W6AlSi (Pm-3)

This crystal was derived from Mo6AlSi (Pm-3) by replacing Mo by W.

The geometry is from PBE (VASP, 500 eV cutoff) under symmetry constraints. Values from the machine-learned potential SevenNet-l3i5 follow a separate relaxation.

Computing times, on virtual CPUs of a shared server
Method | k-points | One run
PBE (VASP) | 8×8×8 | 2.1 min on 1 CPU
r2SCAN (VASP) | 8×8×8 | 2.3 min on 2 CPUs
SevenNet-l3i5 | n/a | under 1 s on 1 CPU
One run is the wall time to compute the 8-atom cell from scratch, at fixed geometry with those k-points, plus any analysis of its bands, orbitals and charges, which differs between methods.

The density of states is a broadened average over interpolated bands, and can be 20% or more from the value at the Fermi level itself.

The crystal is cubic (Pm-3). Its primitive cell in POSCAR format:
W6AlSi
1.0
-4.9738 0 0
0 0 4.9738
0 4.9738 0
Al Si W
1 1 6
Direct
0.5 0.5 0.5
0 0 0
0 0.7509 0.5
0.5 0 0.2491
0.2491 0.5 0
0 0.2491 0.5
0.5 0 0.7509
0.7509 0.5 0

Formation energy (eV/atom): PBE gives −0.065, SevenNet-l3i5 gives −0.014
Volume per atom (Å³): PBE gives 15.38, SevenNet-l3i5 gives 15.69
Bulk modulus (GPa): SevenNet-l3i5 gives 245
Density of states at E_F (states/eV per atom): PBE gives 0.46

It has no band gap in PBE, and the states at the Fermi level are mainly W d.

At 0 K, SevenNet-l3i5 finds no imaginary vibration in a supercell of 64 atoms.